Relaxed structures: LaBi3

The outermost plane of Bi on both faces of a (111) film of LaBi3 was replaced by In, Sn or Pb. The film has 12 atoms in its cell. They relaxed, at the in-plane lattice that an earlier step gave it.

A (111) film of LaBi3, about 9 Å thick, relaxed in PBE (VASP):
12
Lattice="7.1068 0 0 -3.5534 6.1547 0 0 0 18.7996" pbc="T T F"
Bi 0 2.077 6.48
Bi -1.755 5.116 6.48
Bi 1.755 5.116 6.48
La 3.553 2.052 6.866
Bi 1.777 1.026 9.4
Bi 5.33 1.026 9.4
La 0 4.103 9.4
Bi 3.553 4.103 9.4
La 0 0 11.934
Bi -1.755 3.09 12.32
Bi 1.755 3.09 12.32
Bi 0 6.129 12.32

A (111) film of LaBi3, about 9 Å thick, with In for the outermost Bi, relaxed in PBE (VASP):
12
Lattice="7.1068 0 0 -3.5534 6.1547 0 0 0 18.8385" pbc="T T F"
In 0 1.903 6.552
In -1.905 5.203 6.552
In 1.905 5.203 6.552
La 3.553 2.052 6.867
Bi 1.777 1.026 9.419
Bi 5.33 1.026 9.419
La 0 4.103 9.419
Bi 3.553 4.103 9.419
La 0 0 11.972
In 3.553 0.148 12.287
In 1.905 3.003 12.287
In 5.202 3.003 12.287

A (111) film of LaBi3, about 9 Å thick, with Sn for the outermost Bi, relaxed in PBE (VASP):
12
Lattice="7.1068 0 0 -3.5534 6.1547 0 0 0 18.8385" pbc="T T F"
Sn 0 1.783 6.587
Sn -2.009 5.263 6.587
Sn 2.009 5.263 6.587
La 3.553 2.052 6.86
Bi 1.777 1.026 9.419
Bi 5.33 1.026 9.419
La 0 4.103 9.419
Bi 3.553 4.103 9.419
La 0 0 11.978
Sn 3.553 0.268 12.252
Sn 2.009 2.943 12.252
Sn 5.098 2.943 12.252

A (111) film of LaBi3, about 9 Å thick, with Pb for the outermost Bi, relaxed in PBE (VASP):
12
Lattice="7.1068 0 0 -3.5534 6.1547 0 0 0 18.8385" pbc="T T F"
Pb 0 1.961 6.49
Pb -1.855 5.174 6.49
Pb 1.855 5.174 6.49
La 3.553 2.052 6.845
Bi 1.777 1.026 9.419
Bi 5.33 1.026 9.419
La 0 4.103 9.419
Bi 3.553 4.103 9.419
La 0 0 11.994
Pb 3.553 0.09 12.348
Pb 1.855 3.032 12.348
Pb 5.252 3.032 12.348
